Relaxed structures: CrF5

In CrF5, one Cr atom in 4 was replaced by Mn or Ta. All runs used one cell of 24 atoms, in which the atoms and the lattice relaxed.

Mn substituting for Cr in CrF5 (Pbcm), 1 in 4, spin-polarized, relaxed in r2SCAN+rVV10:
24
Lattice="0 0 -5.4771 0.0113 -7.4644 0 -7.4602 0.0118 0" pbc="T T T"
F -1.124 -5.603 -5.469
F -6.353 -1.871 -5.468
F -5.098 -4.085 -5.333
F -2.349 -0.387 -5.341
F -0.178 -7.32 -4.108
Cr -1.792 -6.81 -4.108
F -3.129 -5.77 -4.108
F -7.289 -3.595 -4.108
Mn -5.663 -3.047 -4.108
F -4.329 -1.968 -4.108
F -5.098 -4.085 -2.883
F -2.349 -0.387 -2.875
F -1.124 -5.603 -2.747
F -6.353 -1.871 -2.748
F -5.107 -7.083 -2.604
F -2.306 -3.323 -2.605
F -3.122 -5.4 -1.369
Cr -1.778 -4.367 -1.369
F -0.153 -3.914 -1.369
F -4.34 -1.716 -1.369
Cr -5.661 -0.663 -1.369
F -7.281 -0.159 -1.369
F -5.107 -7.083 -0.135
F -2.306 -3.323 -0.134

Mn substituting for Cr in CrF5 (Pbcm), 1 in 4, spin-polarized, relaxed in rVV10:
24
Lattice="0 0 -5.5402 0.0003 -7.519 0 -7.6372 0.0006 0" pbc="T T T"
F -1.18 -5.647 -5.532
F -5.248 -4.159 -5.408
F -2.406 -0.416 -5.41
F -0.216 -7.397 -4.155
Cr -1.856 -6.877 -4.155
F -3.226 -5.836 -4.155
F -7.463 -3.653 -4.155
Mn -5.805 -3.101 -4.155
F -4.417 -2.041 -4.155
F -5.248 -4.159 -2.902
F -2.406 -0.416 -2.9
F -1.18 -5.647 -2.778
F -6.504 -1.879 -2.768
F -5.221 -7.137 -2.64
F -2.34 -3.308 -2.641
F -3.217 -5.391 -1.385
Cr -1.825 -4.376 -1.385
F -0.169 -3.939 -1.385
F -4.443 -1.737 -1.385
Cr -5.788 -0.671 -1.385
F -7.419 -0.108 -1.385
F -5.221 -7.137 -0.13
F -2.34 -3.308 -0.129
F -6.504 -1.879 -0.003

Ta substituting for Cr in CrF5 (Pbcm), 1 in 4, spin-polarized, relaxed in r2SCAN+rVV10:
24
Lattice="0 0 -5.5719 -0.0165 -7.6211 0 -7.5488 -0.0167 0" pbc="T T T"
F -5.258 -4.317 -5.533
F -2.275 -0.379 -5.413
F -0.143 -7.393 -4.179
Cr -1.78 -6.938 -4.179
F -3.146 -5.933 -4.179
F -0.046 -3.564 -4.179
Ta -5.776 -3.179 -4.179
F -4.274 -2.072 -4.179
F -2.275 -0.379 -2.945
F -1.151 -5.726 -2.783
F -5.258 -4.317 -2.825
F -6.395 -1.841 -2.76
F -5.142 -7.209 -2.637
F -2.476 -3.534 -2.622
F -3.151 -5.662 -1.393
Cr -1.873 -4.549 -1.393
F -0.28 -3.965 -1.393
F -4.391 -1.687 -1.393
Cr -5.688 -0.6 -1.393
F -7.295 -0.082 -1.393
F -2.476 -3.534 -0.164
F -5.142 -7.209 -0.149
F -1.151 -5.726 -0.003
F -6.395 -1.841 -0.026

Ta substituting for Cr in CrF5 (Pbcm), 1 in 4, spin-polarized, relaxed in rVV10:
24
Lattice="0 0 -5.6543 -0.0173 -7.7042 0 -7.6928 -0.0173 0" pbc="T T T"
F -5.359 -4.371 -5.612
F -2.324 -0.408 -5.496
F -0.162 -7.501 -4.241
Cr -1.822 -7.034 -4.241
F -3.217 -6.022 -4.241
F -0.031 -3.623 -4.241
Ta -5.882 -3.214 -4.241
F -4.335 -2.124 -4.241
F -2.324 -0.408 -2.986
F -5.359 -4.371 -2.87
F -1.181 -5.799 -2.825
F -6.504 -1.857 -2.806
F -5.261 -7.252 -2.679
F -2.505 -3.556 -2.662
F -3.221 -5.704 -1.414
Cr -1.905 -4.595 -1.414
F -0.283 -4.014 -1.414
F -4.463 -1.662 -1.414
Cr -5.8 -0.582 -1.414
F -7.439 -0.077 -1.414
F -2.505 -3.556 -0.165
F -5.261 -7.252 -0.148
F -1.181 -5.799 -0.002
F -6.504 -1.857 -0.022
